Relaxed structures: Sc3Pd2Cu

In Sc3Pd2Cu, a fraction x of the Cu atoms was replaced by Ag. Every composition used one cell of 12 atoms with 2 of these sites, and the atoms and the lattice relaxed.

Sc3Pd2Cu (P4/mmm), relaxed in r2SCAN (VASP):
{"group": "P4/mmm", "cell": {"a": 3.283, "c": 9.831}, "sites": [["Cu", "1d", 0.5, 0.5, 0.5], ["Pd", "2h", 0.5, 0.5, 0.1666], ["Sc", "1a", 0, 0, 0], ["Sc", "2g", 0, 0, 0.3361]]}

Sc3Pd2Cu (P4/mmm), relaxed in PBEsol (VASP):
{"group": "P4/mmm", "cell": {"a": 3.255, "c": 9.729}, "sites": [["Cu", "1d", 0.5, 0.5, 0.5], ["Pd", "2h", 0.5, 0.5, 0.1666], ["Sc", "1a", 0, 0, 0], ["Sc", "2g", 0, 0, 0.336]]}

Sc6Pd4CuAg (I4/mmm), relaxed in PBEsol (VASP):
{"group": "I4/mmm", "cell": {"a": 4.632, "c": 19.74}, "sites": [["Ag", "2b", 0, 0, 0.5], ["Cu", "2a", 0, 0, 0], ["Pd", "4e", 0, 0, 0.1675], ["Pd", "4e", 0, 0, 0.3314], ["Sc", "4d", 0, 0.5, 0.25], ["Sc", "8g", 0, 0.5, 0.0854]]}

Sc3Pd2Ag (P4/mmm), relaxed in PBEsol (VASP):
{"group": "P4/mmm", "cell": {"a": 3.293, "c": 9.997}, "sites": [["Ag", "1d", 0.5, 0.5, 0.5], ["Pd", "2h", 0.5, 0.5, 0.1615], ["Sc", "1a", 0, 0, 0], ["Sc", "2g", 0, 0, 0.323]]}
